CaAuBi (P63/mmc)

CaAuBi was built from CaAgBi (P63/mmc) by replacing Ag by Au.

Method
Structure relaxed by r2SCAN in our DFT code. Also run on that structure: RPA@r2SCAN (VASP). Relaxed separately: PBEsol (VASP) and the machine-learned potential SevenNet-0.

Computing times, on virtual CPUs of a shared AMD EPYC server
Method | k-points | One run
r2SCAN (our DFT code) | 7×7×4 | 28 s on 1 CPU
r2SCAN (VASP) | 7×7×4 | not given
PBEsol (VASP) | 7×7×4 | not given
r2SCAN+SOC (our DFT code) | 7×7×4 | 55 s on 1 CPU
rMS-RPBEl (VASP) | 7×7×4 | not given
RPA@r2SCAN (VASP) | n/a | not given
SevenNet-0 | n/a | under 1 s on 1 CPU
One run is the wall time to compute the 6-atom cell from scratch, at fixed geometry with those k-points, plus any analysis of its bands, orbitals and charges, which differs between methods. The RPA's time for a cell covers about twenty starts of its program, on the primitive cell and several k-meshes, which count as one run.

A machine-learned potential finds that this structure, once disturbed, distorts and gains at least 51 meV per atom. The RPA's numerical error is about 5 meV per atom in a crystal with a clear gap and 15 in one without, or at times three times that, so it doesn't resolve smaller differences.

Properties
Property | Method and value
Formation energy (eV/atom) | r2SCAN gives −0.721, PBEsol gives −0.640, RPA@r2SCAN gives −0.649, SevenNet-0 gives −0.657
Volume per atom (Å³) | r2SCAN gives 27.34, PBEsol gives 26.34, SevenNet-0 gives 28.14
Bulk modulus (GPa) | PBEsol gives 51, SevenNet-0 gives 47
Shear modulus (GPa) | PBEsol gives 19, SevenNet-0 gives 9
Debye temperature from elasticity (K) | PBEsol gives 159, SevenNet-0 gives 115
Highest TO phonon at Γ (cm⁻¹) | PBEsol gives 184, SevenNet-0 gives 120

It has no band gap in r2SCAN. The hybrid HISS in our DFT code has no result, as its electronic state failed the program's own checks. The hybrid HSE06 in the program VASP has no result, as it failed a test of convergence.

Stability
At 0 K, PBEsol finds it unstable, with imaginary vibration at the zone centre (down to 61i cm⁻¹).

Structure
The crystal is hexagonal (P63/mmc). Its primitive cell in extended XYZ format, in Å:
6
Lattice="4.7877 0 0 -2.3938 4.1462 0 0 0 8.2647" pbc="T T T"
Ca 0 0 0
Ca 0 0 4.132
Au 0 2.764 2.066
Au 2.394 1.382 6.199
Bi 0 2.764 6.199
Bi 2.394 1.382 2.066